Relaxed structures: ZnSnP2

The amount of Br in ZnSnP2 was varied, by putting it in place of one P atom in cells of 40, 16 and 8 atoms. In each cell the atoms and the lattice relaxed.

ZnSnP2 (I-42d), relaxed in LDA+U (Quantum ESPRESSO):
{"group": "I-42d", "cell": {"a": 5.582, "c": 11.2}, "sites": [["P", "8d", 0.2256, 0.75, 0.125], ["Sn", "4b", 0, 0, 0.5], ["Zn", "4a", 0, 0, 0]]}

Br substituting for P in ZnSnP2 (I-42d), 5% Br, relaxed in HSE06 (our DFT code):
40
Lattice="-2.8559 8.5228 -5.6673 8.5747 2.7826 -5.7578 -8.5105 -2.8362 -5.6886" pbc="T T T"
Zn -2.673 5.618 -14.364
Sn -0.038 8.605 -14.217
P -1.335 4.291 -12.864
P -4.149 6.925 -12.915
P 1.508 6.948 -12.916
Zn -5.617 5.626 -11.472
Zn 0.116 5.643 -11.492
Sn 2.885 8.424 -11.46
Sn -2.772 2.787 -11.448
Sn -3.091 8.326 -11.149
P -1.248 1.308 -10.067
P 1.439 4.181 -10.066
P -9.93 4.218 -10.008
P -4.306 4.213 -10.021
P -6.909 7.003 -10.028
P -1.284 7.045 -9.993
P 4.428 7.034 -10.019
P 1.391 9.868 -9.979
Zn -0.179 3.004 -8.824
Sn -2.771 -0.04 -8.566
Sn 2.886 5.631 -8.601
Zn 0.007 8.499 -8.554
Zn -5.621 2.878 -8.498
Sn -2.868 5.672 -8.545
P -4.204 1.473 -7.152
P -1.441 4.143 -7.179
P 4.282 4.096 -7.161
P 1.455 7.141 -7.189
P -7.053 -1.552 -7.13
P -4.281 7.191 -7.109
Br 0.909 1.919 -6.585
Sn -5.581 -0.072 -5.705
Zn -2.841 2.815 -5.71
Sn 0.023 5.646 -5.744
Zn -2.788 8.432 -5.69
Zn 3.055 3.042 -5.444
P -1.614 1.415 -4.164
P 1.528 4.323 -4.195
Zn -2.924 -0.078 -2.831
Sn 0.03 2.817 -2.828

Br substituting for P in ZnSnP2 (I-42d), 5% Br, relaxed in PBEsol (our DFT code):
40
Lattice="-2.8356 8.4551 -5.6282 8.4918 2.7585 -5.7098 -8.437 -2.8132 -5.6551" pbc="T T T"
Zn -2.668 5.565 -14.261
Sn -0.07 8.536 -14.081
P -1.334 4.293 -12.774
P -4.124 6.816 -12.833
P 1.475 6.859 -12.826
Sn -2.756 2.76 -11.367
Zn -5.575 5.586 -11.384
Zn 0.102 5.591 -11.402
Sn 2.849 8.356 -11.378
Sn -3.058 8.243 -11.082
P -1.207 1.287 -10
P -4.313 4.179 -9.951
P 1.382 4.151 -9.996
P 4.419 6.975 -9.951
P -9.882 4.195 -9.93
P -6.839 6.941 -9.94
P -1.228 6.981 -9.928
P 1.332 9.785 -9.906
Zn -0.191 2.974 -8.762
Sn -2.753 -0.045 -8.506
Sn -2.849 5.631 -8.488
Sn 2.852 5.59 -8.536
Zn -0.003 8.428 -8.494
Zn -5.571 2.855 -8.441
P -6.996 -1.579 -7.085
P -4.173 1.499 -7.103
P 4.241 4.025 -7.116
P -1.435 4.079 -7.124
P 1.436 7.13 -7.132
P -4.251 7.178 -7.064
Br 0.902 1.951 -6.551
Sn -5.538 -0.073 -5.668
Zn -2.815 2.791 -5.673
Sn 0.017 5.608 -5.697
Zn -2.772 8.365 -5.651
Zn 3.027 3.014 -5.411
P -1.628 1.406 -4.152
P 1.548 4.296 -4.161
Zn -2.894 -0.07 -2.822
Sn 0.027 2.794 -2.811

Br substituting for P in ZnSnP2 (I-42d), 5% Br, relaxed in r2SCAN (our DFT code):
40
Lattice="-2.8524 8.5001 -5.6529 8.543 2.7701 -5.7401 -8.4837 -2.8269 -5.6798" pbc="T T T"
Zn -2.678 5.596 -14.328
Sn -0.044 8.564 -14.172
P -4.141 6.877 -12.887
P 1.499 6.897 -12.88
P -1.338 4.299 -12.834
Zn 0.107 5.618 -11.459
Sn -2.77 2.775 -11.422
Zn -5.605 5.613 -11.442
Sn 2.865 8.399 -11.429
Sn -3.079 8.299 -11.13
P -1.226 1.301 -10.043
P -9.927 4.21 -9.985
P -4.32 4.201 -9.998
P 1.402 4.166 -10.038
P -6.877 6.982 -9.999
P -1.258 7.024 -9.975
P 4.427 7.011 -9.994
P 1.353 9.841 -9.952
Zn -0.2 2.999 -8.802
Sn 2.868 5.614 -8.577
Sn -2.765 -0.044 -8.545
Zn -5.6 2.868 -8.478
Sn -2.868 5.663 -8.528
Zn -0.001 8.472 -8.533
P -1.45 4.118 -7.161
P 1.446 7.147 -7.168
P -7.033 -1.571 -7.118
P -4.193 1.489 -7.134
P 4.262 4.056 -7.146
P -4.276 7.199 -7.093
Br 0.918 1.927 -6.587
Sn -5.569 -0.074 -5.691
Zn -2.835 2.808 -5.697
Sn 0.017 5.635 -5.726
Zn -2.788 8.412 -5.675
Zn 3.046 3.036 -5.427
P -1.626 1.413 -4.164
P 1.544 4.318 -4.181
Zn -2.912 -0.073 -2.831
Sn 0.028 2.81 -2.822

Br substituting for P in ZnSnP2 (I-42d), 12.5% Br, relaxed in HSE06 (our DFT code):
16
Lattice="-2.7457 2.9458 -5.8145 2.9632 -2.7567 -5.8291 -5.7527 -5.7468 0.202" pbc="T T T"
Zn 0.092 0.103 -11.516
Sn -2.711 0.037 -8.554
Zn 0.061 -2.736 -8.546
Br -3.692 -3.718 -7.691
P -1.231 -1.359 -7.091
Sn 0.035 -5.658 -5.732
Sn -5.499 -5.479 -5.54
Zn -2.473 -2.504 -5.526
P -1.515 -4.248 -4.272
P 1.435 -1.504 -4.274
P -4.139 -1.411 -4.288
P -1.625 1.352 -4.273
Zn -3.08 -5.579 -2.982
Sn -5.562 -3.078 -3.02
P -1.491 -1.408 -1.36
P -4.388 -4.471 -1.254

Br substituting for P in ZnSnP2 (I-42d), 12.5% Br, relaxed in PBEsol (our DFT code):
16
Lattice="-2.724 2.9177 -5.7562 2.9271 -2.7383 -5.7686 -5.6905 -5.6959 0.19" pbc="T T T"
Zn 0.092 0.092 -11.412
Zn 0.038 -2.729 -8.464
Sn -2.694 0.035 -8.48
Br -3.639 -3.637 -7.616
P -1.198 -1.355 -7.015
Sn 0.019 -5.614 -5.669
Sn -5.412 -5.396 -5.503
Zn -2.455 -2.473 -5.474
P 1.454 -1.493 -4.252
P -1.66 1.308 -4.252
P -1.555 -4.21 -4.23
P -4.078 -1.396 -4.232
Sn -5.516 -3.09 -2.999
Zn -3.053 -5.542 -2.937
P -1.482 -1.359 -1.351
P -4.346 -4.494 -1.226

Br substituting for P in ZnSnP2 (I-42d), 12.5% Br, relaxed in r2SCAN (our DFT code):
16
Lattice="-2.7385 2.9391 -5.7984 2.9453 -2.7472 -5.8065 -5.736 -5.7393 0.1978" pbc="T T T"
Zn 0.088 0.101 -11.482
Zn 0.049 -2.733 -8.523
Sn -2.705 0.042 -8.532
Br -3.693 -3.693 -7.663
P -1.227 -1.372 -7.068
Sn 0.021 -5.643 -5.71
Sn -5.482 -5.471 -5.529
Zn -2.469 -2.49 -5.507
P -1.545 -4.229 -4.26
P 1.454 -1.496 -4.262
P -4.112 -1.408 -4.271
P -1.644 1.341 -4.264
Zn -3.077 -5.564 -2.971
Sn -5.551 -3.088 -3.013
P -1.489 -1.381 -1.357
P -4.377 -4.495 -1.243

Br substituting for P in ZnSnP2 (I-42d), 25% Br, relaxed in HSE06 (our DFT code):
8
Lattice="0 -6.2581 0 -5.5529 0 -0.3207 2.4506 3.129 -5.2791" pbc="T T T"
Zn -2.845 -3.026 -5.287
P -1.589 1.391 -4.398
P 1.1 -1.738 -3.761
Zn -3.196 0.103 -3.193
Sn -0.437 -3.474 -2.51
P -4.246 -4.802 -1.6
Br -1.47 -0.625 -1.44
Sn -2.502 -3.474 -0.37

Br substituting for P in ZnSnP2 (I-42d), 25% Br, relaxed in PBEsol (our DFT code):
8
Lattice="0 -6.1823 0 -5.5121 0 -0.304 2.448 3.0911 -5.2714" pbc="T T T"
Zn -2.802 -2.987 -5.253
P -1.599 1.371 -4.384
P 1.137 -1.721 -3.751
Zn -3.172 0.104 -3.186
Sn -0.435 -3.417 -2.502
P -4.211 -4.775 -1.584
Br -1.455 -0.613 -1.432
Sn -2.475 -3.417 -0.362

Br substituting for P in ZnSnP2 (I-42d), 25% Br, relaxed in r2SCAN (our DFT code):
8
Lattice="0 -6.2643 0 -5.538 0 -0.2992 2.4645 3.1322 -5.2803" pbc="T T T"
Zn -2.816 -3.02 -5.267
P -1.602 1.393 -4.395
P 1.146 -1.739 -3.75
Zn -3.178 0.112 -3.177
Sn -0.427 -3.47 -2.508
P -4.23 -4.828 -1.582
Br -1.461 -0.639 -1.432
Sn -2.494 -3.47 -0.356

Br substituting for P in ZnSnP2 (I-42d), 25% Br, relaxed in LDA+U (Quantum ESPRESSO):
8
Lattice="0 -6.143 0 -5.4656 0 -0.3001 2.4283 3.0715 -5.2218" pbc="T T T"
Zn -2.779 -2.973 -5.205
P -1.582 1.36 -4.344
P 1.125 -1.711 -3.714
Zn -3.143 0.099 -3.153
Sn -0.434 -3.392 -2.477
P -4.175 -4.742 -1.568
Br -1.443 -0.606 -1.418
Sn -2.451 -3.392 -0.359
